Relaxed structures: Ni2Ge

Films of Ni2Ge with (010) faces were cut to different thicknesses. Each has the bulk's composition, and bare surfaces. The in-plane lattice was held at the bulk's, and all atoms relaxed.

Ni2Ge (Pnma), relaxed in PBEsol (GPAW):
{"group": "Pnma", "cell": {"a": 5.047, "b": 3.794, "c": 7.192}, "sites": [["Ge", "4c", 0.2087, 0.75, 0.1124], ["Ni", "4c", 0.0446, 0.75, 0.7896], ["Ni", "4c", 0.173, 0.75, 0.4395]]}

The (010) surface of Ni2Ge (Pnma), 3.8 Å film, relaxed in PBEsol (GPAW):
12
Lattice="7.1917 0 0 0 5.0471 0 0 0 14.8953" pbc="T T F"
Ni 6.596 1.262 6.349
Ni 4.192 3.785 6.349
Ge 3.985 1.262 6.406
Ge 6.803 3.785 6.406
Ni 1.798 0 6.802
Ni 1.798 2.524 6.802
Ni 5.394 0 8.094
Ni 5.394 2.524 8.094
Ge 0.389 1.262 8.489
Ni 3 1.262 8.547
Ni 0.596 3.785 8.547
Ge 3.207 3.785 8.489

The (010) surface of Ni2Ge (Pnma), 5.7 Å film, relaxed in PBEsol (GPAW):
18
Lattice="7.1917 0 0 0 5.0471 0 0 0 16.7906" pbc="T T F"
Ge 4.136 1.551 6.343
Ge 6.652 4.075 6.343
Ni 6.551 1.612 6.581
Ni 1.904 2.343 6.641
Ni 4.237 4.136 6.581
Ni 1.692 4.867 6.641
Ni 5.642 0.087 8.395
Ni 3.243 0.852 8.395
Ge 0.753 1.036 8.395
Ni 5.146 2.61 8.395
Ni 0.353 3.376 8.395
Ge 2.843 3.56 8.395
Ni 1.904 2.343 10.15
Ni 1.692 4.867 10.15
Ni 6.551 1.612 10.21
Ni 4.237 4.136 10.21
Ge 4.136 1.551 10.448
Ge 6.652 4.075 10.448

The (010) surface of Ni2Ge (Pnma), 7.6 Å film, relaxed in PBEsol (GPAW):
24
Lattice="7.1917 0 0 0 5.0471 0 0 0 18.6859" pbc="T T F"
Ge 4.035 1.591 6.329
Ge 6.753 4.115 6.329
Ni 6.416 1.693 6.59
Ni 1.807 2.39 6.597
Ni 4.371 4.217 6.59
Ni 1.789 4.913 6.597
Ge 0.754 1.058 8.311
Ge 2.842 3.582 8.311
Ni 3.195 0.907 8.436
Ni 0.401 3.431 8.436
Ni 5.644 0.156 8.459
Ni 5.144 2.679 8.459
Ni 2.048 2.368 10.227
Ni 1.548 4.892 10.227
Ni 6.791 1.616 10.25
Ni 3.997 4.14 10.25
Ge 4.35 1.466 10.375
Ge 6.438 3.989 10.375
Ni 5.403 0.134 12.088
Ni 2.82 0.83 12.096
Ni 5.385 2.658 12.088
Ni 0.775 3.354 12.096
Ge 0.439 0.932 12.357
Ge 3.157 3.456 12.357
